Relaxed structures: CoSbS

Films of CoSbS with (001) faces were cut to different thicknesses. Each has the bulk's composition, and bare surfaces. Indices refer to the conventional cell of the ordered crystal (P213). The in-plane lattice was held at the bulk's, and all atoms relaxed.

The (001) surface of CoSbS (P213), 5.8 Å film, relaxed in PBEsol (VASP):
12
Lattice="5.7544 0 0 0 5.7544 0 0 0 17.3701" pbc="T T F"
Sb 0.664 3.823 6.698
S 1.891 0.771 6.786
Co 2.79 2.654 7.247
S 4.818 2.044 7.557
Sb 3.557 4.917 7.839
Co 0.046 0.177 8.048
Co 5.708 3.054 9.322
Sb 2.197 2.04 9.532
S 0.937 4.921 9.813
Co 2.965 5.532 10.123
S 3.864 3.648 10.584
Sb 5.09 0.946 10.672

The (001) surface of CoSbS (P213), 8.6 Å film, relaxed in PBEsol (VASP):
18
Lattice="5.7544 0 0 0 5.7544 0 0 0 20.2473" pbc="T T F"
Sb 0.84 3.932 6.487
S 2.072 0.98 6.736
Co 2.955 2.871 7.265
Co 0.184 0.273 7.67
S 5.027 2.314 7.813
Sb 3.624 5.13 7.922
Sb 2.099 2.108 9.417
S 0.734 4.99 9.462
Co 5.637 3.029 9.992
Co 2.76 5.602 10.256
Sb 4.976 0.769 10.83
S 3.611 3.641 10.786
Sb 0.747 3.502 12.325
S 2.149 0.563 12.435
Co 3.061 2.604 12.577
Co 0.078 0.006 12.983
S 4.95 1.897 13.512
Sb 3.717 4.7 13.76

The (001) surface of CoSbS (P213), 11.5 Å film, relaxed in PBEsol (VASP):
24
Lattice="5.7544 0 0 0 5.7544 0 0 0 23.1246" pbc="T T F"
Sb 0.862 3.826 6.49
S 2.113 0.879 6.719
Co 2.978 2.778 7.261
Co 0.208 0.171 7.628
S 5.049 2.219 7.828
Sb 3.649 5.041 7.941
Sb 2.118 2.034 9.401
S 0.731 4.924 9.448
Co 5.639 2.935 9.988
Co 2.768 5.537 10.26
S 3.599 3.51 10.832
Sb 5.013 0.673 10.853
S 2.156 0.633 12.293
Sb 0.741 3.55 12.271
Co 2.987 2.66 12.865
Co 0.116 0.058 13.137
S 5.023 2.047 13.677
Sb 3.636 4.911 13.723
Sb 2.106 2.163 15.183
S 0.705 5.096 15.296
Co 5.546 3.048 15.496
Co 2.777 5.656 15.863
S 3.641 3.757 16.405
Sb 4.893 0.949 16.634
